Trigonal Ba2SrHf3O9 from first principles

This crystal was built from Ba2SrTi3O9 (P-3m1; itself made from BaTiO3 by substitution) by replacing Ti by Hf.

Structure relaxed by PBE in the program VASP. Also run on that structure: r2SCAN+rVV10 (VASP). Relaxed separately: the machine-learned potential SevenNet-l3i5.

Computing times, on virtual CPUs of a shared server
Method | k-points | One run
PBE (VASP) | 7×7×5 | 4.8 min on 2 CPUs
r2SCAN+rVV10 (VASP) | 7×7×5 | 13 min on 2 CPUs
SevenNet-l3i5 | n/a | 1.4 s on 1 CPU
One run is the wall time to compute the 15-atom cell from scratch, at fixed geometry with those k-points, plus any analysis of its bands, orbitals and charges, which differs between methods.

data_Ba2SrHf3O9
_symmetry_space_group_name_H-M 'P-3m1'
_symmetry_Int_Tables_number 164
_cell_length_a 5.914
_cell_length_b 5.914
_cell_length_c 7.238
_cell_angle_alpha 90
_cell_angle_beta 90
_cell_angle_gamma 120
loop_
_atom_site_label
_atom_site_fract_x
_atom_site_fract_y
_atom_site_fract_z
O1 0.1654 0.3309 0.3305
O2 0 0.5 0
Hf1 0.3333 0.6667 0.1659
Hf2 0 0 0.5
Sr1 0 0 0
Ba1 0.6667 0.3333 0.3315

Hf has 6 O at 2.09 Å.

Property | PBE | SevenNet-l3i5 | r2SCAN+rVV10
Band gap (eV) | 3.60 | n/a | 4.12
Formation energy (eV/atom) | −3.377 | −3.375 | n/a
Volume per atom (Å³) | 14.61 | 14.63 | n/a
Bulk modulus (GPa) | n/a | 160 | n/a
Harmonic-mean electron mass (m_e) | 0.476 | n/a | 0.484

In PBE the gap is indirect; the valence edge is mainly O p; the conduction edge is mainly Hf d.

At 0 K, SevenNet-l3i5 finds it unstable, with imaginary vibration at the zone centre (down to 45i cm⁻¹).